Computed properties of TiNb2PtCu6 (P4mm)

This crystal was derived from TiNb2NiCu6 (P4mm; itself made from Ti2Cu3 by substitution) by replacing Ni by Pt.

The geometry is from r2SCAN (VASP, 500 eV cutoff) under symmetry constraints. Values from the machine-learned potential PET-OMat-S and LDA (VASP) follow a separate relaxation.

Computing times, on virtual CPUs of a shared AMD EPYC server
Method | k-points | One run
r2SCAN (VASP) | 11×11×2 | not given
r2SCAN (GPAW) | 11×11×2 | 8 min on 8 CPUs
LDA (VASP) | 11×11×2 | not given
SCAN (GPAW) | 11×11×2 | 9.5 min on 8 CPUs
PET-OMat-S | n/a | under 1 s on 1 CPU
One run is the wall time to compute the 10-atom cell from scratch, at fixed geometry with those k-points, plus any analysis of its bands, orbitals and charges, which differs between methods.

The cell's proportions changed by 26% as it relaxed. The density of states is a broadened average over interpolated bands, and can be 20% or more from the value at the Fermi level itself.

The crystal is tetragonal (P4mm). Its primitive cell in extended XYZ format, in Å:
10
Lattice="0 -1.9574 1.9574 0 1.9574 1.9574 -17.8568 0 0" pbc="T T T"
Ti -9.856 0 0
Pt -7.975 0 1.957
Cu -0.762 0 1.957
Cu -4.646 0 1.957
Cu -11.703 0 1.957
Cu -13.227 0 0
Cu -17.098 0 0
Cu -6.16 0 0
Nb -15.154 0 1.957
Nb -2.703 0 0

Formation energy (eV/atom): r2SCAN gives −0.082, PET-OMat-S gives −0.075, LDA gives −0.083
Volume per atom (Å³): r2SCAN gives 13.68, PET-OMat-S gives 13.99, LDA gives 13.07
Bulk modulus (GPa): PET-OMat-S gives 147
Density of states at E_F (states/eV per atom): r2SCAN gives 0.79, LDA gives 0.77

It has no band gap in r2SCAN, and the states at the Fermi level are mainly Nb d, Ti d and Cu d.

At 0 K, PET-OMat-S finds no imaginary vibration in a supercell of 40 atoms.